BiScN2 (C2/m)

This crystal was built from YScN2 (C2/m; itself made from ScN by substitution) by replacing Y by Bi.

PBE: plane-wave DFT (VASP), gave the structure
PET-OMat-S: machine-learned potential, relaxed for itself
r2SCAN: meta-GGA DFT (VASP), at the PBE geometry

Computing times, on virtual CPUs of a shared server
Method | k-points | One run
PBE (VASP) | 8×8×5 | 5.2 min on 2 CPUs
r2SCAN (VASP) | 8×8×5 | 7.1 min on 4 CPUs
PET-OMat-S | n/a | under 1 s on 1 CPU
One run is the wall time to compute the 8-atom cell from scratch, at fixed geometry with those k-points, plus any analysis of its bands, orbitals and charges, which differs between methods.

A machine-learned potential finds that this structure, once disturbed, distorts and gains at least 20 meV per atom. Spin-orbit coupling is left out of the properties listed below, though the crystal holds Bi.

The crystal is monoclinic (C2/m). Its primitive cell in JSON:
{"lattice_angstrom": [[5.6498, -1.7014, -0.0814], [5.6498, 1.7014, -0.0814], [-1.1107, 0.0, 5.9957]], "species": ["N", "N", "N", "N", "Sc", "Sc", "Bi", "Bi"], "fractional": [[0.7605, 0.7605, 0.2024], [0.5, 0.5, 0.5], [0.2395, 0.2395, 0.7976], [0.0, 0.0, 0.0], [0.3676, 0.3676, 0.1135], [0.6324, 0.6324, 0.8865], [0.1221, 0.1221, 0.3637], [0.8779, 0.8779, 0.6363]]}

At 0 K, PET-OMat-S finds it unstable, with imaginary vibration in a supercell of 64 atoms (down to 33i cm⁻¹).

Property | Method and value
Band gap (eV) | PBE gives 0.43, r2SCAN gives 0.61
Formation energy (eV/atom) | PBE gives −0.447, PET-OMat-S gives −0.494
Volume per atom (Å³) | PBE gives 14.37, PET-OMat-S gives 14.34
Bulk modulus (GPa) | PET-OMat-S gives 132

In PBE the gap is indirect.